Relaxed structures: ZrAl3

Hydrostatic pressure was applied to ZrAl3. The atoms and the lattice relaxed at each pressure.

ZrAl3 (I4/mmm), relaxed in TPSS (VASP):
{"group": "I4/mmm", "cell": {"a": 3.997, "c": 17.228}, "sites": [["Al", "4c", 0, 0.5, 0], ["Al", "4d", 0, 0.5, 0.25], ["Al", "4e", 0, 0, 0.3748], ["Zr", "4e", 0, 0, 0.1189]]}

ZrAl3 (I4/mmm), at 2 GPa, relaxed in r2SCAN (VASP):
{"group": "I4/mmm", "cell": {"a": 3.976, "c": 17.11}, "sites": [["Al", "4c", 0, 0.5, 0], ["Al", "4d", 0, 0.5, 0.25], ["Al", "4e", 0, 0, 0.3744], ["Zr", "4e", 0, 0, 0.1188]]}

ZrAl3 (I4/mmm), at 4 GPa, relaxed in r2SCAN (VASP):
{"group": "I4/mmm", "cell": {"a": 3.955, "c": 17.011}, "sites": [["Al", "4c", 0, 0.5, 0], ["Al", "4d", 0, 0.5, 0.25], ["Al", "4e", 0, 0, 0.3743], ["Zr", "4e", 0, 0, 0.1189]]}

ZrAl3 (I4/mmm), at 6 GPa, relaxed in r2SCAN (VASP):
{"group": "I4/mmm", "cell": {"a": 3.935, "c": 16.918}, "sites": [["Al", "4c", 0, 0.5, 0], ["Al", "4d", 0, 0.5, 0.25], ["Al", "4e", 0, 0, 0.3741], ["Zr", "4e", 0, 0, 0.1189]]}

ZrAl3 (I4/mmm), at 8 GPa, relaxed in r2SCAN (VASP):
{"group": "I4/mmm", "cell": {"a": 3.917, "c": 16.83}, "sites": [["Al", "4c", 0, 0.5, 0], ["Al", "4d", 0, 0.5, 0.25], ["Al", "4e", 0, 0, 0.374], ["Zr", "4e", 0, 0, 0.119]]}

ZrAl3 (I4/mmm), at 8 GPa, relaxed in TPSS (VASP):
{"group": "I4/mmm", "cell": {"a": 3.915, "c": 16.83}, "sites": [["Al", "4c", 0, 0.5, 0], ["Al", "4d", 0, 0.5, 0.25], ["Al", "4e", 0, 0, 0.3742], ["Zr", "4e", 0, 0, 0.119]]}

ZrAl3 (I4/mmm), at 8 GPa, relaxed in PBE (CP2K):
{"group": "I4/mmm", "cell": {"a": 3.928, "c": 16.885}, "sites": [["Al", "4c", 0, 0.5, 0], ["Al", "4d", 0, 0.5, 0.25], ["Al", "4e", 0, 0, 0.3741], ["Zr", "4e", 0, 0, 0.119]]}
